Relaxed structures: Sc2HfC2

In Sc2HfC2, a fraction x of the Sc atoms was replaced by Lu. Every composition used one cell of 10 atoms with 4 of these sites, and the atoms and the lattice relaxed.

Sc2HfC2 (Immm), relaxed in GAM (VASP):
{"group": "Immm", "cell": {"a": 3.272, "b": 4.686, "c": 9.936}, "sites": [["C", "4j", 0, 0.5, 0.3404], ["Hf", "2a", 0, 0, 0], ["Sc", "4i", 0, 0, 0.3232]]}

Sc2HfC2 (Immm), relaxed in r2SCAN+SOC (our DFT code):
{"group": "Immm", "cell": {"a": 3.28, "b": 4.66, "c": 10.021}, "sites": [["C", "4j", 0, 0.5, 0.3414], ["Hf", "2a", 0, 0, 0], ["Sc", "4i", 0, 0, 0.3185]]}

Sc2HfC2 (Immm), relaxed in rev-vdW-DF2 (CP2K):
{"group": "Immm", "cell": {"a": 3.266, "b": 4.636, "c": 9.957}, "sites": [["C", "4j", 0, 0.5, 0.3412], ["Hf", "2a", 0, 0, 0], ["Sc", "4i", 0, 0, 0.3196]]}

LuSc3Hf2C4 (C2), relaxed in PBEsol (our DFT code):
{"group": "C2", "cell": {"a": 5.707, "b": 9.983, "c": 5.707, "beta": 110.07}, "sites": [["C", "4c", 0.2451, 0.1593, 0.2552], ["C", "4c", 0.2485, 0.3425, 0.7492], ["Hf", "2a", 0, 0.9996, 0], ["Hf", "2b", 0, 0.5004, 0.5], ["Lu", "2a", 0, 0.6741, 0], ["Sc", "2a", 0, 0.3187, 0], ["Sc", "2b", 0, 0.1828, 0.5], ["Sc", "2b", 0, 0.8207, 0.5]]}

LuScHfC2 (Imm2), relaxed in r2SCAN (our DFT code):
{"group": "Imm2", "cell": {"a": 3.315, "b": 4.789, "c": 10.112}, "sites": [["C", "2a", 0, 0, 0.3408], ["C", "2a", 0, 0, 0.6554], ["Hf", "2b", 0, 0.5, 0], ["Lu", "2b", 0, 0.5, 0.3225], ["Sc", "2b", 0, 0.5, 0.6812]]}

LuScHfC2 (Imm2), relaxed in PBEsol (our DFT code):
{"group": "Imm2", "cell": {"a": 3.287, "b": 4.741, "c": 10.019}, "sites": [["C", "2a", 0, 0, 0.3403], ["C", "2a", 0, 0, 0.656], ["Hf", "2b", 0, 0.5, 0.9998], ["Lu", "2b", 0, 0.5, 0.3238], ["Sc", "2b", 0, 0.5, 0.68]]}

LuScHfC2 (Imm2), relaxed in GAM (VASP):
{"group": "Imm2", "cell": {"a": 3.314, "b": 4.86, "c": 10.07}, "sites": [["C", "2b", 0, 0.5, 0.3388], ["C", "2b", 0, 0.5, 0.6533], ["Hf", "2a", 0, 0, 0.0007], ["Lu", "2a", 0, 0, 0.3293], ["Sc", "2a", 0, 0, 0.6779]]}

LuScHfC2 (Imm2), relaxed in r2SCAN+SOC (our DFT code):
{"group": "Imm2", "cell": {"a": 3.312, "b": 4.784, "c": 10.101}, "sites": [["C", "2a", 0, 0, 0.3409], ["C", "2a", 0, 0, 0.6555], ["Hf", "2b", 0, 0.5, 0], ["Lu", "2b", 0, 0.5, 0.3225], ["Sc", "2b", 0, 0.5, 0.6811]]}

LuScHfC2 (Imm2), relaxed in HSE06 (our DFT code):
{"group": "Imm2", "cell": {"a": 3.322, "b": 4.804, "c": 10.123}, "sites": [["C", "2b", 0, 0.5, 0.3405], ["C", "2b", 0, 0.5, 0.655], ["Hf", "2a", 0, 0, 0.0002], ["Lu", "2a", 0, 0, 0.3229], ["Sc", "2a", 0, 0, 0.6814]]}

LuScHfC2 (started in Imm2), relaxed in rev-vdW-DF2 (CP2K):
{"group": "C2", "cell": {"a": 5.79, "b": 10.028, "c": 3.298, "beta": 124.7}, "sites": [["C", "2b", 0, 0.1555, 0.5], ["C", "2b", 0, 0.8402, 0.5], ["Hf", "2a", 0, 0.9999, 0], ["Lu", "2a", 0, 0.3247, 0], ["Sc", "2a", 0, 0.6796, 0]]}

Lu3ScHf2C4 (C2), relaxed in PBEsol (our DFT code):
{"group": "C2", "cell": {"a": 5.818, "b": 10.075, "c": 5.818, "beta": 110.87}, "sites": [["C", "4c", 0.2449, 0.844, 0.2556], ["C", "4c", 0.2483, 0.6578, 0.749], ["Hf", "2a", 0, 0.0006, 0], ["Hf", "2b", 0, 0.4997, 0.5], ["Lu", "2a", 0, 0.3265, 0], ["Lu", "2a", 0, 0.6773, 0], ["Lu", "2b", 0, 0.1747, 0.5], ["Sc", "2b", 0, 0.8176, 0.5]]}

Lu2HfC2 (Immm), relaxed in r2SCAN (our DFT code):
{"group": "Immm", "cell": {"a": 3.349, "b": 4.894, "c": 10.21}, "sites": [["C", "4j", 0, 0.5, 0.3442], ["Hf", "2a", 0, 0, 0], ["Lu", "4i", 0, 0, 0.3229]]}

Lu2HfC2 (Immm), relaxed in PBEsol (our DFT code):
{"group": "Immm", "cell": {"a": 3.316, "b": 4.845, "c": 10.121}, "sites": [["C", "4j", 0, 0.5, 0.3438], ["Hf", "2a", 0, 0, 0], ["Lu", "4i", 0, 0, 0.3243]]}

Lu2HfC2 (Immm), relaxed in GAM (VASP):
{"group": "Immm", "cell": {"a": 3.356, "b": 4.988, "c": 10.248}, "sites": [["C", "4j", 0, 0.5, 0.3459], ["Hf", "2a", 0, 0, 0], ["Lu", "4i", 0, 0, 0.3278]]}

Lu2HfC2 (Immm), relaxed in r2SCAN+SOC (our DFT code):
{"group": "Immm", "cell": {"a": 3.345, "b": 4.886, "c": 10.198}, "sites": [["C", "4j", 0, 0.5, 0.3442], ["Hf", "2a", 0, 0, 0], ["Lu", "4i", 0, 0, 0.323]]}

Lu2HfC2 (Immm), relaxed in HSE06 (our DFT code):
{"group": "Immm", "cell": {"a": 3.363, "b": 4.923, "c": 10.248}, "sites": [["C", "4j", 0, 0.5, 0.3449], ["Hf", "2a", 0, 0, 0], ["Lu", "4i", 0, 0, 0.3228]]}

Lu2HfC2 (started in Immm), relaxed in rev-vdW-DF2 (CP2K):
{"group": "C2/m", "cell": {"a": 5.888, "b": 10.127, "c": 3.328, "beta": 124.37}, "sites": [["C", "4h", 0, 0.1561, 0.5], ["Hf", "2a", 0, 0, 0], ["Lu", "4g", 0, 0.325, 0]]}
